Relaxed structures: NaYP2S6

One point defect at a time was put into NaYP2S6: P vacancy (site 1 of 2); S vacancy (site 2 of 6); S vacancy (site 3 of 6). The perfect cell has 40 atoms. Its lattice was held, and the atoms relaxed.

NaYP2S6 (P-1), relaxed in HSE06:
{"group": "P-1", "cell": {"a": 6.974, "b": 7.188, "c": 9.174, "alpha": 86.8, "beta": 88.0, "gamma": 87.73}, "sites": [["Na", "2i", 0.0276, 0.1018, 0.2188], ["P", "2i", 0.1473, 0.5388, 0.5274], ["P", "2i", 0.4356, 0.8937, 0.9358], ["S", "2i", 0.149, 0.5354, 0.7475], ["S", "2i", 0.1973, 0.7863, 0.425], ["S", "2i", 0.2102, 0.801, 0.0601], ["S", "2i", 0.3325, 0.3383, 0.4524], ["S", "2i", 0.3591, 0.316, 0.0612], ["S", "2i", 0.3731, 0.021, 0.7423], ["Y", "2i", 0.479, 0.618, 0.2484]]}

A neutral P vacancy (site 1 of 2) in NaYP2S6 (P-1), 40-atom cell, spin-polarized, relaxed in HSE06:
39
Lattice="-6.6955 7.1763 0.0574 -7.2515 -7.1895 0.0074 -6.6112 0.4603 9.1878" pbc="T T T"
S -12.568 -1.477 0.567
P -3.002 0.812 0.623
S -4.368 2.327 0.564
S -5.544 -1.404 0.69
P -10.008 0.784 0.688
S -11.371 2.291 0.729
Na -13.687 0.789 2.063
Na -6.688 0.82 2.094
S -8.152 -3.788 2.337
Y -10.626 -2.651 2.321
S -9.515 -0.051 2.444
S -2.539 0.011 2.403
S -7.78 3.437 2.367
Y -10.335 4.553 2.469
S -12.465 -1.328 3.951
S -5.346 -1.371 4.149
S -11.629 -4.547 4.201
P -8.015 -3.67 4.367
P -7.638 3.527 4.375
S -11.318 2.654 4.457
P -12.821 -3.056 4.889
S -9.236 -2.193 5.079
S -8.833 5.005 5.081
S -7.968 1.788 5.322
S -15.104 1.781 5.395
S -12.171 4.218 5.482
Y -10.239 -4.095 6.932
S -12.771 -2.972 6.906
S -18.117 0.497 6.925
S -11.125 0.505 6.925
Y -9.843 3.057 6.854
Na -13.941 -0.373 7.214
Na -6.997 -0.377 7.202
S -16.219 -1.825 8.65
S -9.26 -1.845 8.673
P -17.613 -0.341 8.671
P -10.631 -0.334 8.686
S -15.071 1.847 8.718
S -8.045 1.838 8.661

A neutral P vacancy (site 1 of 2) in NaYP2S6 (P-1), 40-atom cell, spin-polarized, relaxed in PBEsol:
39
Lattice="-6.632 7.0917 0.0069 -7.1167 -7.0437 0.0354 -6.505 0.4317 9.0095" pbc="T T T"
S -4.337 2.345 0.529
S -12.407 -1.455 0.567
P -2.954 0.83 0.62
S -5.507 -1.398 0.685
P -9.86 0.841 0.67
S -11.259 2.332 0.659
Na -13.474 0.806 2.085
Na -6.565 0.824 2.108
S -7.955 -3.672 2.238
S -7.671 3.423 2.227
Y -10.418 -2.568 2.295
S -2.529 0.037 2.424
Y -10.213 4.502 2.357
S -9.397 0.044 2.464
S -12.237 -1.231 3.915
S -11.419 -4.484 4.132
S -5.287 -1.324 4.068
P -7.561 3.491 4.246
P -7.818 -3.573 4.287
S -11.175 2.583 4.312
P -12.609 -2.978 4.831
S -9.082 -2.1 4.996
S -8.767 4.977 4.956
S -7.891 1.737 5.187
S -14.893 1.765 5.228
S -12.058 4.157 5.321
S -17.833 0.481 6.712
S -10.948 0.486 6.721
Y -9.716 3.02 6.732
Y -10.069 -4.03 6.81
S -12.591 -2.926 6.857
Na -6.905 -0.423 7.012
Na -13.756 -0.334 6.981
S -9.084 -1.857 8.529
S -15.914 -1.801 8.502
P -17.346 -0.336 8.485
P -10.479 -0.35 8.502
S -7.881 1.819 8.475
S -14.813 1.871 8.51

A neutral P vacancy (site 1 of 2) in NaYP2S6 (P-1), 40-atom cell, spin-polarized, relaxed in r2SCAN:
39
Lattice="-6.6614 7.1562 0.033 -7.2038 -7.1595 0.0187 -6.5641 0.4403 9.1787" pbc="T T T"
S -12.517 -1.476 0.552
P -2.979 0.814 0.619
S -4.356 2.328 0.554
S -5.545 -1.4 0.681
P -9.941 0.797 0.684
S -11.323 2.294 0.719
Na -13.594 0.788 2.086
Na -6.626 0.83 2.122
S -8.072 -3.756 2.331
Y -10.555 -2.633 2.313
S -7.734 3.439 2.342
S -2.528 0.023 2.411
Y -10.296 4.544 2.441
S -9.452 -0.026 2.451
S -12.385 -1.303 3.967
S -11.55 -4.542 4.184
S -5.347 -1.35 4.161
P -7.936 -3.657 4.37
S -11.259 2.626 4.425
P -7.599 3.515 4.353
P -12.731 -3.045 4.891
S -9.151 -2.175 5.104
S -8.783 4.998 5.078
S -7.918 1.76 5.287
S -14.987 1.755 5.355
S -12.125 4.196 5.449
Y -9.777 3.032 6.849
Y -10.154 -4.099 6.933
S -12.691 -2.979 6.912
S -18.003 0.47 6.897
S -11.059 0.475 6.902
Na -6.97 -0.423 7.131
Na -13.872 -0.383 7.159
S -16.095 -1.836 8.638
S -7.965 1.807 8.649
S -9.19 -1.865 8.673
P -17.507 -0.36 8.652
P -10.574 -0.359 8.672
S -14.948 1.833 8.705

A neutral S vacancy (site 2 of 6) in NaYP2S6 (P-1), 40-atom cell, relaxed in HSE06:
39
Lattice="-6.6955 7.1763 0.0574 -7.2515 -7.1895 0.0074 -6.6112 0.4603 9.1878" pbc="T T T"
S -12.502 -1.395 0.605
P -9.941 0.767 0.603
S -11.312 2.268 0.601
S -4.403 2.301 0.621
S -5.571 -1.48 0.732
P -3.05 0.777 0.667
Na -6.673 0.881 1.896
Na -13.657 0.833 2.156
S -8.057 -3.717 2.298
Y -10.6 -2.631 2.323
S -9.449 -0.051 2.369
S -2.605 -0.057 2.443
S -7.76 3.432 2.367
Y -10.303 4.43 2.373
S -12.481 -1.353 3.957
S -11.631 -4.545 4.2
S -11.386 2.581 4.163
P -7.863 -3.586 4.315
P -7.702 3.498 4.39
P -12.454 4.29 4.671
P -12.854 -3.08 4.897
S -9.136 -2.151 5.017
S -8.952 4.965 5.051
S -8.076 1.774 5.334
S -14.946 1.866 5.333
S -12.385 4.362 6.738
Y -10.173 -4.088 6.87
S -12.759 -3.014 6.909
S -18.026 0.494 6.856
Y -10.021 3.039 6.915
S -11.2 0.445 6.962
Na -13.979 -0.427 7.165
Na -6.942 -0.395 7.321
S -16.22 -1.881 8.633
P -17.569 -0.356 8.619
S -14.999 1.839 8.645
S -9.267 -1.847 8.676
P -10.671 -0.368 8.719
S -8.118 1.821 8.689

A neutral S vacancy (site 2 of 6) in NaYP2S6 (P-1), 40-atom cell, relaxed in PBEsol:
39
Lattice="-6.632 7.0917 0.0069 -7.1167 -7.0437 0.0354 -6.505 0.4317 9.0095" pbc="T T T"
S -11.197 2.307 0.549
S -12.356 -1.359 0.595
P -9.794 0.82 0.579
S -4.393 2.314 0.576
S -5.532 -1.485 0.72
P -3.012 0.801 0.661
Na -6.541 0.852 1.976
S -7.891 -3.607 2.189
Na -13.448 0.859 2.153
S -7.652 3.417 2.224
Y -10.427 -2.554 2.27
Y -10.18 4.404 2.298
S -9.323 0.011 2.367
S -2.59 -0.021 2.461
S -12.256 -1.255 3.911
S -11.419 -4.482 4.122
S -11.211 2.498 4.057
P -7.722 -3.501 4.218
P -7.618 3.455 4.256
P -12.237 4.244 4.559
P -12.638 -3.002 4.831
S -8.997 -2.056 4.929
S -8.866 4.935 4.935
S -7.986 1.707 5.181
S -14.754 1.847 5.164
S -17.748 0.498 6.633
S -12.229 4.308 6.633
Y -10.002 -4.009 6.761
S -11.018 0.413 6.751
Y -9.884 2.987 6.767
S -12.574 -2.967 6.853
Na -13.796 -0.388 6.955
Na -6.858 -0.369 7.126
P -17.313 -0.345 8.418
S -14.739 1.871 8.442
S -15.937 -1.863 8.468
S -9.077 -1.849 8.526
P -10.515 -0.387 8.533
S -7.964 1.824 8.505

A neutral S vacancy (site 2 of 6) in NaYP2S6 (P-1), 40-atom cell, relaxed in r2SCAN:
39
Lattice="-6.6614 7.1562 0.033 -7.2038 -7.1595 0.0187 -6.5641 0.4403 9.1787" pbc="T T T"
S -12.457 -1.387 0.588
P -9.876 0.78 0.592
S -11.264 2.273 0.585
S -4.394 2.303 0.612
S -5.563 -1.478 0.723
P -3.024 0.785 0.667
Na -6.619 0.872 1.942
Na -13.561 0.838 2.174
S -7.998 -3.691 2.288
Y -10.547 -2.611 2.312
S -7.707 3.428 2.34
S -9.393 -0.031 2.367
Y -10.256 4.424 2.353
S -2.587 -0.041 2.453
S -12.409 -1.322 3.975
S -11.315 2.541 4.13
S -11.551 -4.535 4.187
P -7.815 -3.576 4.31
P -7.659 3.477 4.367
P -12.364 4.261 4.66
P -12.766 -3.066 4.901
S -9.069 -2.131 5.035
S -8.9 4.951 5.047
S -8.016 1.736 5.296
S -14.856 1.838 5.286
S -12.32 4.319 6.732
S -17.92 0.471 6.823
Y -10.096 -4.086 6.877
S -12.686 -3.015 6.917
S -11.126 0.418 6.937
Y -9.945 3.009 6.907
Na -13.912 -0.428 7.095
Na -6.912 -0.405 7.28
S -16.101 -1.89 8.616
P -17.467 -0.373 8.595
S -14.876 1.826 8.63
S -9.187 -1.86 8.668
P -10.606 -0.388 8.704
S -8.034 1.806 8.687

A neutral S vacancy (site 3 of 6) in NaYP2S6 (P-1), 40-atom cell, relaxed in HSE06:
39
Lattice="-6.6955 7.1763 0.0574 -7.2515 -7.1895 0.0074 -6.6112 0.4603 9.1878" pbc="T T T"
S -12.542 -1.396 0.588
P -3.061 0.744 0.611
P -9.953 0.76 0.642
S -4.419 2.28 0.65
S -11.315 2.278 0.655
Na -6.704 0.73 2.031
Na -13.701 0.84 2.002
S -8.131 -3.73 2.319
Y -10.676 -2.651 2.296
Y -10.112 4.462 2.346
S -9.492 -0.073 2.407
S -2.527 -0.047 2.388
S -7.619 3.382 2.398
S -5.442 -1.419 3.607
S -12.48 -1.33 3.98
S -11.339 2.593 4.192
S -11.585 -4.51 4.272
P -7.975 -3.616 4.327
P -7.624 3.491 4.422
P -12.543 4.116 4.774
P -12.81 -3.049 4.952
S -8.888 4.961 5.03
S -9.126 -2.129 5.08
S -8.047 1.773 5.344
S -15.046 1.849 5.356
S -12.429 4.345 6.776
Na -13.834 -0.265 6.906
S -18.049 0.536 6.891
S -11.079 0.496 6.924
Y -9.982 3.036 6.931
Y -10.174 -4.037 6.973
S -12.744 -2.942 6.967
Na -7.046 -0.387 7.274
S -16.239 -1.86 8.642
P -17.59 -0.339 8.632
S -9.314 -1.813 8.713
S -14.991 1.819 8.708
S -8.115 1.85 8.671
P -10.842 -0.363 8.786

A neutral S vacancy (site 3 of 6) in NaYP2S6 (P-1), 40-atom cell, relaxed in PBEsol:
39
Lattice="-6.632 7.0917 0.0069 -7.1167 -7.0437 0.0354 -6.505 0.4317 9.0095" pbc="T T T"
S -12.392 -1.363 0.588
P -9.806 0.82 0.615
P -2.993 0.759 0.594
S -11.198 2.329 0.589
S -4.386 2.28 0.599
Na -6.58 0.736 2.021
Na -13.458 0.866 2.036
S -7.964 -3.627 2.199
Y -10.005 4.448 2.246
Y -10.495 -2.568 2.262
S -7.517 3.388 2.252
S -9.367 0.006 2.406
S -2.479 -0.008 2.4
S -5.308 -1.325 3.629
S -12.262 -1.237 3.939
S -11.175 2.547 4.071
S -11.391 -4.46 4.185
P -7.856 -3.54 4.219
P -7.552 3.45 4.286
P -12.371 4.082 4.685
P -12.604 -2.979 4.885
S -8.807 4.934 4.919
S -9.026 -2.044 4.963
S -7.986 1.706 5.175
S -14.863 1.819 5.178
S -17.779 0.532 6.672
S -12.303 4.252 6.703
Y -10.004 -3.971 6.844
Na -13.711 -0.294 6.77
S -10.932 0.443 6.751
Y -9.861 2.984 6.782
S -12.563 -2.918 6.913
Na -6.908 -0.348 7.054
P -17.337 -0.327 8.439
S -15.955 -1.837 8.48
S -9.064 -1.815 8.53
S -14.733 1.842 8.49
S -7.945 1.855 8.469
P -10.647 -0.417 8.615

A neutral S vacancy (site 3 of 6) in NaYP2S6 (P-1), 40-atom cell, relaxed in r2SCAN:
39
Lattice="-6.6614 7.1562 0.033 -7.2038 -7.1595 0.0187 -6.5641 0.4403 9.1787" pbc="T T T"
S -12.494 -1.386 0.577
P -9.889 0.779 0.628
P -3.016 0.753 0.612
S -11.264 2.295 0.627
S -4.398 2.276 0.642
Na -6.645 0.733 2.03
Na -13.576 0.852 2.045
S -8.068 -3.706 2.303
Y -10.617 -2.628 2.294
Y -10.074 4.474 2.306
S -9.439 -0.041 2.406
S -2.481 -0.027 2.398
S -7.584 3.381 2.368
S -5.408 -1.382 3.652
S -12.413 -1.307 4.001
S -11.516 -4.512 4.248
S -11.277 2.574 4.15
P -7.929 -3.605 4.317
P -7.595 3.468 4.397
P -12.465 4.104 4.763
P -12.732 -3.046 4.95
S -8.844 4.945 5.031
S -9.078 -2.113 5.078
S -8.001 1.73 5.3
S -14.945 1.824 5.307
S -12.369 4.3 6.773
Na -13.824 -0.326 6.89
S -17.942 0.508 6.857
S -11.047 0.457 6.931
Y -9.918 2.997 6.918
Y -10.095 -4.039 6.967
S -12.675 -2.966 6.972
Na -6.978 -0.381 7.227
S -16.122 -1.868 8.625
P -17.489 -0.353 8.611
S -9.195 -1.829 8.689
S -14.868 1.801 8.684
S -8.024 1.84 8.657
P -10.747 -0.4 8.788
